Relaxed structures: FeAs

Biaxial strain was applied to FeAs in the (001) plane. Positive strain is tensile. The atoms and the rest of the lattice relaxed, so that the only stress is the imposed one.

FeAs (Pnma), -1.6% biaxial strain in the (001) plane, spin-polarized, relaxed in PBEsol (VASP):
{"group": "Pnma", "cell": {"a": 5.297, "b": 3.167, "c": 6.042}, "sites": [["As", "4c", 0.1997, 0.75, 0.571], ["Fe", "4c", 0.0004, 0.75, 0.2021]]}

FeAs (Pnma), -0.8% biaxial strain in the (001) plane, spin-polarized, relaxed in PBEsol (VASP):
{"group": "Pnma", "cell": {"a": 5.34, "b": 3.193, "c": 6.0}, "sites": [["As", "4c", 0.1994, 0.75, 0.5718], ["Fe", "4c", 0.0011, 0.75, 0.2014]]}

FeAs (Pnma), +0.8% biaxial strain in the (001) plane, spin-polarized, relaxed in PBEsol (VASP):
{"group": "Pnma", "cell": {"a": 5.426, "b": 3.245, "c": 5.923}, "sites": [["As", "4c", 0.1993, 0.75, 0.5735], ["Fe", "4c", 0.0022, 0.75, 0.2004]]}

FeAs (Pnma), +1.6% biaxial strain in the (001) plane, spin-polarized, relaxed in PBEsol (VASP):
{"group": "Pnma", "cell": {"a": 5.469, "b": 3.27, "c": 5.886}, "sites": [["As", "4c", 0.1993, 0.75, 0.5743], ["Fe", "4c", 0.0027, 0.75, 0.1998]]}

FeAs (Pnma), +1.6% biaxial strain in the (001) plane, other dimensions held, spin-polarized, relaxed in PBEsol (VASP):
{"group": "Pnma", "cell": {"a": 5.469, "b": 3.27, "c": 5.961}, "sites": [["As", "4c", 0.2003, 0.75, 0.5737], ["Fe", "4c", 0.0017, 0.75, 0.2007]]}
